Relaxed structures: Al7P3As4

In Al7P3As4, one Al atom in 14 (site 2 of 4) was replaced by Mg, Zn or Ge. All runs used one cell of 28 atoms, in which the atoms and the lattice relaxed.

Mg substituting for Al (site 2 of 4) in Al7P3As4 (C2), 1 in 14, relaxed in PBE (VASP):
28
Lattice="-2.8371 6.325 0.0169 2.826 5.0263 -8.8121 -8.4966 -6.3184 -0.0228" pbc="T T T"
P -2.601 5.037 -8.783
Al -4.077 0.553 -8.231
Al -1.227 6.899 -8.172
As -5.482 2.487 -7.561
As -2.633 8.832 -7.495
Al -4.005 4.375 -6.943
Al 1.71 4.403 -6.937
As -5.467 6.277 -6.293
As 0.282 6.308 -6.328
Al -6.888 1.913 -5.594
Al -1.268 1.916 -5.586
P -2.727 3.703 -5.08
P -8.296 3.778 -5.036
Al -4.123 -0.65 -4.421
Mg -1.338 5.68 -4.39
P -5.482 1.225 -3.772
P 0.133 1.358 -3.754
Al -6.897 -3.182 -3.222
Al -4.091 3.101 -3.245
As -8.218 -1.252 -2.477
As -5.459 5.06 -2.525
Al -1.16 0.657 -1.899
Al -6.785 0.626 -1.849
As -8.272 2.53 -1.278
As -2.659 2.536 -1.295
Al -9.737 -1.859 -0.646
Al -4.056 -1.848 -0.606
P -11.118 -0.002 -0.038

Zn substituting for Al (site 2 of 4) in Al7P3As4 (C2), 1 in 14, relaxed in PBE (VASP):
28
Lattice="-2.8239 6.3002 0.0105 2.8143 5.0162 -8.7942 -8.4511 -6.291 -0.011" pbc="T T T"
P -2.609 5.021 -8.78
Al -4.05 0.569 -8.2
Al -1.223 6.867 -8.157
As -5.441 2.5 -7.523
As -2.619 8.802 -7.493
Al -3.956 4.382 -6.895
Al 1.68 4.402 -6.911
As -5.431 6.278 -6.271
As 0.209 6.266 -6.25
Al -6.868 1.903 -5.582
Al -1.233 1.924 -5.559
P -8.259 3.774 -5.025
P -2.63 3.769 -5.026
Al -4.098 -0.638 -4.406
Zn -1.332 5.665 -4.385
P -5.444 1.241 -3.769
P -2.629 7.565 -3.763
Al -6.876 -3.176 -3.223
Al -4.041 3.11 -3.232
As -8.244 -1.24 -2.542
As -5.431 5.043 -2.522
Al -6.775 0.619 -1.874
Al -1.131 0.645 -1.904
As -8.247 2.523 -1.285
As -2.624 2.519 -1.284
Al -9.679 -1.835 -0.633
Al -4.042 -1.842 -0.606
P -11.069 0.006 -0.016

Ge substituting for Al (site 2 of 4) in Al7P3As4 (C2), 1 in 14, spin-polarized, relaxed in PBE (VASP):
28
Lattice="-2.8233 6.3231 0.0046 2.812 5.0422 -8.8164 -8.468 -6.3224 -0.0179" pbc="T T T"
P -2.62 5.048 -8.813
Al -4.071 0.573 -8.225
Al -1.254 6.906 -8.209
As -5.464 2.504 -7.543
As -2.628 8.849 -7.532
Al -3.988 4.402 -6.954
Al 1.685 4.404 -6.93
As -5.448 6.301 -6.303
As 0.233 6.325 -6.314
Al -6.865 1.93 -5.586
Al -1.239 1.915 -5.618
P -2.68 3.725 -5.08
P -8.267 3.798 -5.05
Al -4.102 -0.637 -4.421
Ge -1.293 5.668 -4.388
P -5.453 1.242 -3.781
P -2.659 7.645 -3.772
Al -6.853 -3.191 -3.24
Al -4.062 3.108 -3.231
As -8.211 -1.276 -2.475
As -5.437 5.059 -2.539
Al -6.771 0.647 -1.879
Al -1.149 0.636 -1.892
As -8.262 2.534 -1.294
As -2.631 2.522 -1.296
Al -9.722 -1.868 -0.61
Al -4.058 -1.846 -0.619
P -11.088 0.002 -0.023
